LiPSe2 (Cm)

This crystal was modelled from LiAsSe2 (Cc) by replacing As by P.

How was it computed?
LDA: plane-wave DFT (VASP), gave the structure
MACE-MPA-0+D3(BJ): machine-learned potential, relaxed for itself

Computing times, on virtual CPUs of a shared server
Method | k-points | One run
LDA (VASP) | 8×8×5 | 1.7 min on 1 CPU
MACE-MPA-0+D3(BJ) | n/a | under 1 s on 1 CPU
One run is the wall time to compute the 4-atom cell from scratch, at fixed geometry with those k-points, plus any analysis of its bands, orbitals and charges, which differs between methods.

A machine-learned potential finds that this structure, once disturbed, distorts and gains at least 22 meV per atom. The formation energy's elemental references include orthorhombic P.

Where are the atoms?
data_LiPSe2
_symmetry_space_group_name_H-M 'Cm'
_symmetry_Int_Tables_number 8
_cell_length_a 5.262
_cell_length_b 5.185
_cell_length_c 5.475
_cell_angle_alpha 90
_cell_angle_beta 93.5
_cell_angle_gamma 90
loop_
_atom_site_label
_atom_site_fract_x
_atom_site_fract_y
_atom_site_fract_z
Li1 0.7505 0 0.004
P1 0.1969 0 0.5708
Se1 0.7527 0 0.4859
Se2 0.2533 0 0.9764

Li has 6 Se at 2.60 to 2.84 Å; P has 5 Se at 2.22 to 2.99 Å.

What does the calculation predict?
Property | Method and value
Band gap (eV) | LDA gives 0.19
Formation energy (eV/atom) | LDA gives −0.534, MACE-MPA-0+D3(BJ) gives −0.543
Volume per atom (Å³) | LDA gives 18.64, MACE-MPA-0+D3(BJ) gives 19.19

The LDA gap is so narrow that the bands may be crossed or inverted.

What is known of its stability?
At 0 K, MACE-MPA-0+D3(BJ) finds it unstable against strain.